Relaxed structures: VTe2

In VTe2, every V atom was replaced by Ti, Mn or Ta. Each began in the structure of VTe2, and the atoms and the lattice relaxed within its symmetry.

VTe2 (P63/mmc), spin-polarized, relaxed in r2SCAN+rVV10 (our DFT code) (doubtful):
{"group": "P6_3/mmc", "cell": {"a": 3.64, "c": 13.543}, "sites": [["Te", "4f", "1/3", "2/3", 0.1236], ["V", "2b", 0, 0, 0.25]]}

VTe2 (P63/mmc), spin-polarized, relaxed in rVV10 (our DFT code):
{"group": "P6_3/mmc", "cell": {"a": 3.674, "c": 13.54}, "sites": [["Te", "4f", "1/3", "2/3", 0.1217], ["V", "2b", 0, 0, 0.25]]}

VTe2 (P63/mmc), spin-polarized, relaxed in vdW-DF2 (VASP):
{"group": "P6_3/mmc", "cell": {"a": 3.787, "c": 14.428}, "sites": [["Te", "4f", "1/3", "2/3", 0.1281], ["V", "2b", 0, 0, 0.25]]}

VTe2 (P63/mmc), spin-polarized, relaxed in LDA (CP2K):
{"group": "P6_3/mmc", "cell": {"a": 3.574, "c": 12.878}, "sites": [["Te", "4f", "1/3", "2/3", 0.119], ["V", "2b", 0, 0, 0.25]]}

TiTe2 (P63/mmc), relaxed in rVV10 (our DFT code):
{"group": "P6_3/mmc", "cell": {"a": 3.811, "c": 13.35}, "sites": [["Te", "4f", "1/3", "2/3", 0.1177], ["Ti", "2b", 0, 0, 0.25]]}

TiTe2 (P63/mmc), relaxed in vdW-DF2 (VASP):
{"group": "P6_3/mmc", "cell": {"a": 3.924, "c": 14.205}, "sites": [["Te", "4f", "1/3", "2/3", 0.1245], ["Ti", "2b", 0, 0, 0.25]]}

MnTe2 (P63/mmc), spin-polarized, not the ground state, relaxed in r2SCAN+rVV10 (our DFT code) (doubtful):
{"group": "P6_3/mmc", "cell": {"a": 3.846, "c": 12.471}, "sites": [["Mn", "2b", 0, 0, 0.25], ["Te", "4f", "1/3", "2/3", 0.1206]]}

MnTe2 (P63/mmc), spin-polarized, not the ground state, relaxed in rVV10 (our DFT code):
{"group": "P6_3/mmc", "cell": {"a": 3.821, "c": 12.793}, "sites": [["Mn", "2b", 0, 0, 0.25], ["Te", "4f", "1/3", "2/3", 0.1218]]}

MnTe2 (P63/mmc), spin-polarized, not the ground state, relaxed in vdW-DF2 (VASP):
{"group": "P6_3/mmc", "cell": {"a": 3.935, "c": 13.541}, "sites": [["Mn", "2b", 0, 0, 0.25], ["Te", "4f", "1/3", "2/3", 0.1271]]}

MnTe2 (P63/mmc), spin-polarized, not the ground state, relaxed in LDA (CP2K):
{"group": "P6_3/mmc", "cell": {"a": 3.706, "c": 12.339}, "sites": [["Mn", "2b", 0, 0, 0.25], ["Te", "4f", "1/3", "2/3", 0.1193]]}

TaTe2 (P63/mmc), relaxed in rVV10 (our DFT code):
{"group": "P6_3/mmc", "cell": {"a": 3.742, "c": 13.806}, "sites": [["Ta", "2b", 0, 0, 0.25], ["Te", "4f", "1/3", "2/3", 0.1169]]}

TaTe2 (P63/mmc), relaxed in vdW-DF2 (VASP):
{"group": "P6_3/mmc", "cell": {"a": 3.855, "c": 14.696}, "sites": [["Ta", "2b", 0, 0, 0.25], ["Te", "4f", "1/3", "2/3", 0.1244]]}

TaTe2 (P63/mmc), held on the lattice of VTe2, relaxed in r2SCAN+rVV10 (our DFT code) (doubtful):
{"group": "P6_3/mmc", "cell": {"a": 3.641, "c": 13.539}, "sites": [["Ta", "2b", 0, 0, 0.25], ["Te", "4f", "1/3", "2/3", 0.1157]]}

TaTe2 (P63/mmc), held on the lattice of VTe2, relaxed in rVV10 (our DFT code):
{"group": "P6_3/mmc", "cell": {"a": 3.674, "c": 13.539}, "sites": [["Ta", "2b", 0, 0, 0.25], ["Te", "4f", "1/3", "2/3", 0.1133]]}

TaTe2 (P63/mmc), held on the lattice of VTe2, relaxed in vdW-DF2 (VASP):
{"group": "P6_3/mmc", "cell": {"a": 3.788, "c": 14.418}, "sites": [["Ta", "2b", 0, 0, 0.25], ["Te", "4f", "1/3", "2/3", 0.1209]]}
